Relaxed structures: Cs2AgPbCl6

In Cs2AgPbCl6, one Cl atom in 18 (site 1 of 2) was replaced by S, Br or Te. All runs used one cell of 30 atoms, in which the atoms and the lattice relaxed.

Cs2AgPbCl6 (I4/m), relaxed in PBEsol:
{"group": "I4/m", "cell": {"a": 7.505, "c": 10.574}, "sites": [["Ag", "2a", 0, 0, 0], ["Cl", "4e", 0, 0, 0.2429], ["Cl", "8h", 0.2432, 0.2441, 0], ["Cs", "4d", 0, 0.5, 0.25], ["Pb", "2b", 0, 0, 0.5]]}

S substituting for Cl (site 1 of 2) in Cs2AgPbCl6 (I4/m), 1 in 18, relaxed in PBEsol:
30
Lattice="0 7.4932 0 7.4932 0 0 -3.7466 -3.7466 -15.7218" pbc="T T T"
Cl -1.922 -1.906 -15.703
Cl 1.906 -1.922 -15.703
Pb 0 0 -15.719
Cl -1.906 1.922 -15.703
Cl 1.922 1.906 -15.703
Ag 3.747 3.747 -15.625
S 3.747 3.747 -13.192
Cs 3.747 0 -13.058
Cs 0 3.747 -13.058
Cl 0 0 -13.018
Pb 3.747 3.747 -10.67
Ag 0 0 -10.463
Cl -1.832 -1.839 -10.43
Cl 1.839 -1.832 -10.43
Cl -1.839 1.832 -10.43
Cl 1.832 1.839 -10.43
Cl 0 0 -7.916
Cs 3.747 0 -7.903
Cs 0 3.747 -7.903
Cl 3.747 3.747 -7.95
Cl 1.936 1.924 -5.252
Cl 5.569 1.936 -5.252
Ag 3.747 3.747 -5.325
Cl 1.924 5.557 -5.252
Cl 5.557 5.569 -5.252
Pb 0 0 -5.228
Cl 3.747 3.747 -2.701
Cs 3.747 0 -2.622
Cs 0 3.747 -2.622
Cl 0 0 -2.48

S substituting for Cl (site 1 of 2) in Cs2AgPbCl6 (I4/m), 1 in 18, relaxed in r2SCAN:
30
Lattice="0 7.5834 0 7.5834 0 0 -3.7917 -3.7917 -15.9086" pbc="T T T"
Cl -1.929 -1.928 -15.883
Cl 1.928 -1.929 -15.883
Pb 0 0 -15.895
Cl -1.928 1.929 -15.883
Cl 1.929 1.928 -15.883
Ag 3.792 3.792 -15.793
S 3.792 3.792 -13.309
Cl 0 0 -13.17
Cs 3.792 0 -13.213
Cs 0 3.792 -13.213
Pb 3.792 3.792 -10.8
Cl -1.88 -1.88 -10.555
Cl 1.88 -1.88 -10.555
Ag 0 0 -10.588
Cl -1.88 1.88 -10.555
Cl 1.88 1.88 -10.555
Cl 3.792 3.792 -8.105
Cl 0 0 -8.012
Cs 3.792 0 -7.992
Cs 0 3.792 -7.992
Ag 3.792 3.792 -5.388
Pb 0 0 -5.295
Cl 1.948 1.947 -5.326
Cl 5.637 1.948 -5.326
Cl 1.947 5.635 -5.326
Cl 5.635 5.637 -5.326
Cs 3.792 0 -2.653
Cs 0 3.792 -2.653
Cl 3.792 3.792 -2.698
Cl 0 0 -2.531

Br substituting for Cl (site 1 of 2) in Cs2AgPbCl6 (I4/m), 1 in 18, relaxed in PBEsol:
30
Lattice="0 7.5075 0 7.5075 0 0 -3.7538 -3.7538 -15.987" pbc="T T T"
Br 3.754 3.754 -13.42
Cs 3.754 0 -13.308
Cs 0 3.754 -13.308
Cl 0 0 -13.246
Ag 0 0 -10.658
Cl -1.823 -1.836 -10.618
Cl 1.836 -1.823 -10.618
Cl -1.836 1.823 -10.618
Cl 1.823 1.836 -10.618
Pb 3.754 3.754 -10.583
Cl 0 0 -8.069
Cs 3.754 0 -7.978
Cs 0 3.754 -7.978
Cl 3.754 3.754 -7.892
Pb 0 0 -5.357
Cl 1.932 1.921 -5.333
Cl 5.587 1.932 -5.333
Ag 3.754 3.754 -5.309
Cl 1.921 5.576 -5.333
Cl 5.576 5.587 -5.333
Cs 3.754 0 -2.678
Cs 0 3.754 -2.678
Cl 3.754 3.754 -2.731
Cl 0 0 -2.63
Ag 0 0 -0.092
Cl 1.822 1.838 -0.03
Cl 5.669 1.822 -0.03
Pb 3.754 3.754 -0.005
Cl 1.838 5.685 -0.03
Cl 5.685 5.669 -0.03

Br substituting for Cl (site 1 of 2) in Cs2AgPbCl6 (I4/m), 1 in 18, relaxed in r2SCAN:
30
Lattice="0 7.5985 0 7.5985 0 0 -3.7993 -3.7993 -16.1701" pbc="T T T"
Br 3.799 3.799 -13.562
Cs 3.799 0 -13.464
Cs 0 3.799 -13.464
Cl 0 0 -13.409
Ag 0 0 -10.778
Cl -1.868 -1.859 -10.738
Cl 1.859 -1.868 -10.738
Cl -1.859 1.868 -10.738
Cl 1.868 1.859 -10.738
Pb 3.799 3.799 -10.706
Cl 0 0 -8.146
Cs 3.799 0 -8.067
Cs 0 3.799 -8.067
Cl 3.799 3.799 -8.003
Pb 0 0 -5.415
Cl 1.937 1.943 -5.395
Cl 5.655 1.937 -5.395
Ag 3.799 3.799 -5.372
Cl 1.943 5.661 -5.395
Cl 5.661 5.655 -5.395
Cl 0 0 -2.668
Cs 3.799 0 -2.71
Cs 0 3.799 -2.71
Cl 3.799 3.799 -2.749
Ag 0 0 -0.09
Cl 1.868 1.858 -0.03
Cl 5.741 1.868 -0.03
Pb 3.799 3.799 -0.006
Cl 1.858 5.731 -0.03
Cl 5.731 5.741 -0.03

Te substituting for Cl (site 1 of 2) in Cs2AgPbCl6 (I4/m), 1 in 18, relaxed in PBEsol:
30
Lattice="0 7.5213 0 7.5213 0 0 -3.7606 -3.7606 -16.1117" pbc="T T T"
Pb 0 0 -16.1
Te 3.761 3.761 -13.589
Cl 0 0 -13.322
Cs 3.761 0 -13.326
Cs 0 3.761 -13.326
Ag 0 0 -10.727
Pb 3.761 3.761 -10.685
Cl -1.834 -1.838 -10.646
Cl 1.838 -1.834 -10.646
Cl -1.838 1.834 -10.646
Cl 1.834 1.838 -10.646
Cl 0 0 -8.138
Cs 3.761 0 -8.053
Cs 0 3.761 -8.053
Cl 3.761 3.761 -8.06
Pb 0 0 -5.449
Cl 1.946 1.942 -5.398
Cl 5.579 1.946 -5.398
Ag 3.761 3.761 -5.371
Cl 1.942 5.576 -5.398
Cl 5.576 5.579 -5.398
Cl 0 0 -2.685
Cs 3.761 0 -2.733
Cs 0 3.761 -2.733
Cl 3.761 3.761 -2.721
Ag 0 0 -0.179
Cl 1.814 1.839 -0.007
Cl 5.683 1.814 -0.007
Cl 1.839 5.708 -0.007
Cl 5.708 5.683 -0.007

Te substituting for Cl (site 1 of 2) in Cs2AgPbCl6 (I4/m), 1 in 18, relaxed in r2SCAN:
30
Lattice="0 7.6185 0 7.6185 0 0 -3.8092 -3.8092 -16.3004" pbc="T T T"
Pb 0 0 -16.288
Te 3.809 3.809 -13.723
Cl 0 0 -13.474
Cs 3.809 0 -13.491
Cs 0 3.809 -13.491
Cl -1.881 -1.88 -10.753
Cl 1.88 -1.881 -10.753
Ag 0 0 -10.845
Cl -1.88 1.881 -10.753
Cl 1.881 1.88 -10.753
Pb 3.809 3.809 -10.822
Cl 0 0 -8.223
Cl 3.809 3.809 -8.21
Cs 3.809 0 -8.145
Cs 0 3.809 -8.145
Pb 0 0 -5.51
Cl 1.961 1.961 -5.47
Cl 5.657 1.961 -5.47
Cl 1.961 5.657 -5.47
Cl 5.657 5.657 -5.47
Ag 3.809 3.809 -5.434
Cs 3.809 0 -2.756
Cs 0 3.809 -2.756
Cl 0 0 -2.729
Cl 3.809 3.809 -2.731
Ag 0 0 -0.168
Cl 5.754 1.847 -0.018
Cl 1.847 1.865 -0.018
Cl 1.865 5.771 -0.018
Cl 5.771 5.754 -0.018
